Relaxed structures: Pb2SeTe

In Pb2SeTe, every Pb atom was replaced by Cd or Hg. Each began in the structure of Pb2SeTe, and the atoms and the lattice relaxed within its symmetry.

Pb2SeTe (R-3m), relaxed in LDA (SIESTA):
{"group": "R-3m", "cell": {"a": 4.418, "c": 21.617}, "sites": [["Pb", "6c", 0, 0, 0.2448], ["Se", "3b", 0, 0, 0.5], ["Te", "3a", 0, 0, 0]]}

Cd2SeTe (R-3m), unstable to distortion according to a learned potential, relaxed in LDA (SIESTA):
{"group": "R-3m", "cell": {"a": 4.058, "c": 20.216}, "sites": [["Cd", "6c", 0, 0, 0.2441], ["Se", "3b", 0, 0, 0.5], ["Te", "3a", 0, 0, 0]]}

Hg2SeTe (R-3m), unstable to distortion according to a learned potential, relaxed in LDA (SIESTA):
{"group": "R-3m", "cell": {"a": 4.081, "c": 20.224}, "sites": [["Hg", "6c", 0, 0, 0.2446], ["Se", "3b", 0, 0, 0.5], ["Te", "3a", 0, 0, 0]]}

Hg2SeTe (R-3m), held on the lattice of Pb2SeTe, relaxed in PBEsol (VASP):
{"group": "R-3m", "cell": {"a": 4.436, "c": 21.707}, "sites": [["Hg", "6c", 0, 0, 0.2453], ["Se", "3b", 0, 0, 0.5], ["Te", "3a", 0, 0, 0]]}

Hg2SeTe (R-3m), held on the lattice of Pb2SeTe, relaxed in LDA (SIESTA):
{"group": "R-3m", "cell": {"a": 4.419, "c": 21.613}, "sites": [["Hg", "6c", 0, 0, 0.2444], ["Se", "3b", 0, 0, 0.5], ["Te", "3a", 0, 0, 0]]}
